Relaxed structures: Zr2TaNbN4

One point defect at a time was put into Zr2TaNbN4: Nb vacancy; B interstitial. The perfect cell has 32 atoms. Its lattice was held, and the atoms relaxed.

Zr2TaNbN4 (P3m1), relaxed in r2SCAN (VASP):
{"group": "P3m1", "cell": {"a": 3.064, "c": 11.115}, "sites": [["N", "1b", "1/3", "2/3", 0.0067], ["N", "1b", "1/3", "2/3", 0.2511], ["N", "1b", "1/3", "2/3", 0.4928], ["N", "1b", "1/3", "2/3", 0.7495], ["Nb", "1a", 0, 0, 0.1249], ["Ta", "1c", "2/3", "1/3", 0.3749], ["Zr", "1a", 0, 0, 0.6268], ["Zr", "1c", "2/3", "1/3", 0.8733]]}

Zr2TaNbN4 (P3m1), relaxed in PBEsol (VASP):
{"group": "P3m1", "cell": {"a": 3.046, "c": 11.014}, "sites": [["N", "1b", "1/3", "2/3", 0.0074], ["N", "1b", "1/3", "2/3", 0.2508], ["N", "1b", "1/3", "2/3", 0.4921], ["N", "1b", "1/3", "2/3", 0.7497], ["Nb", "1a", 0, 0, 0.1252], ["Ta", "1c", "2/3", "1/3", 0.3745], ["Zr", "1a", 0, 0, 0.6262], ["Zr", "1c", "2/3", "1/3", 0.874]]}

A neutral Nb vacancy in Zr2TaNbN4 (P3m1), 32-atom cell, relaxed in r2SCAN (VASP):
{"group": "P3m1", "cell": {"a": 6.129, "c": 11.115}, "sites": [["N", "1c", "2/3", "1/3", 0.2492], ["N", "1c", "2/3", "1/3", 0.5102], ["N", "1c", "2/3", "1/3", 0.7516], ["N", "1c", "2/3", "1/3", 0.99], ["N", "3d", 0.1647, 0.3295, 0.5085], ["N", "3d", 0.1651, 0.3301, 0.2498], ["N", "3d", 0.1745, 0.3491, 0.9939], ["N", "3d", 0.175, 0.35, 0.7461], ["Nb", "3d", 0.016, 0.508, 0.8765], ["Ta", "1b", "1/3", "2/3", 0.6242], ["Ta", "3d", 0.3297, 0.1648, 0.6313], ["Zr", "1a", 0, 0, 0.3736], ["Zr", "1b", "1/3", "2/3", 0.1276], ["Zr", "3d", 0.33, 0.165, 0.119], ["Zr", "3d", 0.5005, 0.001, 0.3746]]}

A neutral Nb vacancy in Zr2TaNbN4 (P3m1), 32-atom cell, relaxed in PBEsol (VASP):
{"group": "P3m1", "cell": {"a": 6.093, "c": 11.014}, "sites": [["N", "1c", "2/3", "1/3", 0.249], ["N", "1c", "2/3", "1/3", 0.5108], ["N", "1c", "2/3", "1/3", 0.7516], ["N", "1c", "2/3", "1/3", 0.9897], ["N", "3d", 0.1645, 0.3291, 0.5088], ["N", "3d", 0.1651, 0.3302, 0.2498], ["N", "3d", 0.1738, 0.3477, 0.9936], ["N", "3d", 0.1744, 0.3487, 0.7462], ["Nb", "3d", 0.0135, 0.5068, 0.8763], ["Ta", "1b", "1/3", "2/3", 0.6242], ["Ta", "3d", 0.3298, 0.1649, 0.6315], ["Zr", "1a", 0, 0, 0.3738], ["Zr", "1b", "1/3", "2/3", 0.1267], ["Zr", "3d", 0.3303, 0.1652, 0.1187], ["Zr", "3d", 0.5004, 0.0009, 0.375]]}

A neutral B interstitial in Zr2TaNbN4 (P3m1), 32-atom cell, relaxed in r2SCAN (VASP):
33
Lattice="6.1286 0 0 -3.0643 5.3076 0 0 0 11.1153" pbc="T T T"
Zr 1.641 0.938 1.377
Zr 4.686 0.937 1.392
Zr 0.101 3.606 1.377
Zr 3.168 3.598 1.398
N 0.178 1.872 2.694
N 3.143 1.841 2.783
N -1.434 4.48 2.751
N 1.634 4.455 2.783
Zr 0.083 0.178 4.045
Zr -1.337 2.637 4.045
Zr 3.152 0.051 4.192
Zr 1.706 2.754 4.235
N 3.41 3.738 5.023
N 0.003 1.771 5.645
B -1.596 4.386 5.653
N 3.009 1.584 5.799
N 1.344 4.467 5.799
Ta 1.478 0.865 6.991
Ta 4.556 0.861 6.999
Ta -0.044 3.501 6.991
Ta 2.964 3.48 7.022
N -0.034 1.75 8.372
N 3.089 1.764 8.393
N -1.538 4.42 8.402
N 1.54 4.447 8.393
Nb 0.03 0.023 9.744
Nb 3.088 0.014 9.746
Nb -1.497 2.668 9.744
Nb 1.553 2.666 9.753
N 0.055 1.801 11.043
N 3.125 1.807 11.049
N -1.484 4.451 11.041
N 1.595 4.457 11.049

A neutral B interstitial in Zr2TaNbN4 (P3m1), 32-atom cell, relaxed in PBEsol (VASP):
33
Lattice="6.0929 0 0 -3.0465 5.2766 0 0 0 11.0135" pbc="T T T"
Zr 1.628 0.93 1.36
Zr 4.657 0.93 1.373
Zr 0.096 3.583 1.36
Zr 3.142 3.573 1.38
N 0.176 1.86 2.667
N -1.43 4.451 2.727
N 3.123 1.824 2.75
N 1.618 4.431 2.75
Zr 0.075 0.172 4.006
Zr -1.336 2.617 4.006
Zr 3.129 0.048 4.15
Zr 1.69 2.734 4.197
N 3.38 3.71 4.988
N 0.006 1.762 5.601
B -1.583 4.363 5.596
N 2.998 1.577 5.744
N 1.341 4.446 5.744
Ta 1.473 0.866 6.939
Ta 4.539 0.862 6.936
Ta -0.037 3.481 6.939
Ta 2.949 3.461 6.973
N -0.03 1.741 8.303
N 3.071 1.754 8.321
N -1.527 4.395 8.322
N 1.532 4.421 8.321
Nb 0.034 0.024 9.654
Nb 3.075 0.016 9.655
Nb -1.485 2.656 9.654
Nb 1.548 2.653 9.665
N 0.054 1.79 10.938
N 3.109 1.797 10.942
N -1.474 4.425 10.934
N 1.587 4.432 10.942
